Relaxed structures: TaMoN

In TaMoN, one Ta atom in 8 was replaced by Li or Co. All runs used one cell of 24 atoms, in which the atoms and the lattice relaxed.

Li substituting for Ta in TaMoN (P4/nmm), 1 in 8, relaxed in r2SCAN:
{"group": "I4mm", "cell": {"a": 6.157, "c": 15.497}, "sites": [["Li", "2a", 0, 0, 0.0709], ["Mo", "2a", 0, 0, 0.2972], ["Mo", "2a", 0, 0, 0.7945], ["Mo", "4b", 0, 0.5, 0.2974], ["Mo", "8c", 0.2484, 0.2484, 0.2024], ["N", "2a", 0, 0, 0.4374], ["N", "2a", 0, 0, 0.9352], ["N", "4b", 0, 0.5, 0.4387], ["N", "8c", 0.2434, 0.2434, 0.5621], ["Ta", "2a", 0, 0, 0.5847], ["Ta", "4b", 0, 0.5, 0.0844], ["Ta", "8c", 0.2458, 0.2458, 0.9203]]}

Li substituting for Ta in TaMoN (P4/nmm), 1 in 8, relaxed in PBEsol:
{"group": "I4mm", "cell": {"a": 6.13, "c": 15.378}, "sites": [["Li", "2a", 0, 0, 0.0715], ["Mo", "2a", 0, 0, 0.2978], ["Mo", "2a", 0, 0, 0.7943], ["Mo", "4b", 0, 0.5, 0.2973], ["Mo", "8c", 0.248, 0.248, 0.2021], ["N", "2a", 0, 0, 0.4375], ["N", "2a", 0, 0, 0.9344], ["N", "4b", 0, 0.5, 0.4378], ["N", "8c", 0.2453, 0.2453, 0.5628], ["Ta", "2a", 0, 0, 0.5841], ["Ta", "4b", 0, 0.5, 0.0827], ["Ta", "8c", 0.2461, 0.2461, 0.9213]]}

Li substituting for Ta in TaMoN (P4/nmm), 1 in 8, relaxed in r2SCAN+rVV10:
{"group": "I4mm", "cell": {"a": 6.144, "c": 15.461}, "sites": [["Li", "2a", 0, 0, 0.0709], ["Mo", "2a", 0, 0, 0.2973], ["Mo", "2a", 0, 0, 0.7945], ["Mo", "4b", 0, 0.5, 0.2974], ["Mo", "8c", 0.2483, 0.2483, 0.2023], ["N", "2a", 0, 0, 0.4376], ["N", "2a", 0, 0, 0.9353], ["N", "4b", 0, 0.5, 0.4388], ["N", "8c", 0.2439, 0.2439, 0.5621], ["Ta", "2a", 0, 0, 0.5847], ["Ta", "4b", 0, 0.5, 0.0843], ["Ta", "8c", 0.2459, 0.2459, 0.9203]]}

Co substituting for Ta in TaMoN (P4/nmm), 1 in 8, spin-polarized, relaxed in r2SCAN:
{"group": "I4mm", "cell": {"a": 6.155, "c": 15.519}, "sites": [["Co", "2a", 0, 0, 0.0867], ["Mo", "2a", 0, 0, 0.2974], ["Mo", "2a", 0, 0, 0.7961], ["Mo", "4b", 0, 0.5, 0.2973], ["Mo", "8c", 0.2488, 0.2488, 0.2009], ["N", "2a", 0, 0, 0.4372], ["N", "2a", 0, 0, 0.9376], ["N", "4b", 0, 0.5, 0.438], ["N", "8c", 0.2436, 0.2436, 0.5614], ["Ta", "2a", 0, 0, 0.5852], ["Ta", "4b", 0, 0.5, 0.0829], ["Ta", "8c", 0.2466, 0.2466, 0.9186]]}

Co substituting for Ta in TaMoN (P4/nmm), 1 in 8, spin-polarized, relaxed in PBEsol:
{"group": "I4mm", "cell": {"a": 6.126, "c": 15.393}, "sites": [["Co", "2a", 0, 0, 0.085], ["Mo", "2a", 0, 0, 0.2982], ["Mo", "2a", 0, 0, 0.7961], ["Mo", "4b", 0, 0.5, 0.2972], ["Mo", "8c", 0.248, 0.248, 0.2006], ["N", "2a", 0, 0, 0.4375], ["N", "2a", 0, 0, 0.937], ["N", "4b", 0, 0.5, 0.4371], ["N", "8c", 0.2471, 0.2471, 0.5624], ["Ta", "2a", 0, 0, 0.5841], ["Ta", "4b", 0, 0.5, 0.0813], ["Ta", "8c", 0.2472, 0.2472, 0.9197]]}

Co substituting for Ta in TaMoN (P4/nmm), 1 in 8, spin-polarized, relaxed in r2SCAN+rVV10:
{"group": "I4mm", "cell": {"a": 6.143, "c": 15.482}, "sites": [["Co", "2a", 0, 0, 0.0864], ["Mo", "2a", 0, 0, 0.2975], ["Mo", "2a", 0, 0, 0.7961], ["Mo", "4b", 0, 0.5, 0.2973], ["Mo", "8c", 0.2486, 0.2486, 0.2009], ["N", "2a", 0, 0, 0.4374], ["N", "2a", 0, 0, 0.9378], ["N", "4b", 0, 0.5, 0.4381], ["N", "8c", 0.244, 0.244, 0.5613], ["Ta", "2a", 0, 0, 0.5852], ["Ta", "4b", 0, 0.5, 0.0829], ["Ta", "8c", 0.2466, 0.2466, 0.9186]]}
